Relaxed structures: CaMgC2O6

Biaxial strain was applied to CaMgC2O6 in the (0001) plane. Positive strain is tensile. The atoms and the rest of the lattice relaxed, so that the only stress is the imposed one.

CaMgC2O6 (R-3), -1% biaxial strain in the (0001) plane, relaxed in PBEsol (VASP):
{"group": "R-3", "cell": {"a": 4.77, "c": 16.033}, "sites": [["C", "6c", 0, 0, 0.2426], ["Ca", "3a", 0, 0, 0], ["Mg", "3b", 0, 0, 0.5], ["O", "18f", 0.0317, 0.2853, 0.2436]]}

CaMgC2O6 (R-3), -2% biaxial strain in the (0001) plane, relaxed in PBEsol (VASP):
{"group": "R-3", "cell": {"a": 4.722, "c": 16.22}, "sites": [["C", "6c", 0, 0, 0.2423], ["Ca", "3a", 0, 0, 0], ["Mg", "3b", 0, 0, 0.5], ["O", "18f", 0.0302, 0.2871, 0.2434]]}

CaMgC2O6 (R-3), -3% biaxial strain in the (0001) plane, relaxed in PBEsol (VASP):
{"group": "R-3", "cell": {"a": 4.674, "c": 16.415}, "sites": [["C", "6c", 0, 0, 0.2421], ["Ca", "3a", 0, 0, 0], ["Mg", "3b", 0, 0, 0.5], ["O", "18f", 0.0284, 0.2889, 0.2432]]}

CaMgC2O6 (R-3), -3% biaxial strain in the (0001) plane, other dimensions held, relaxed in PBEsol (VASP):
{"group": "R-3", "cell": {"a": 4.674, "c": 15.853}, "sites": [["C", "6c", 0, 0, 0.2426], ["Ca", "3a", 0, 0, 0], ["Mg", "3b", 0, 0, 0.5], ["O", "18f", 0.0309, 0.2893, 0.2437]]}
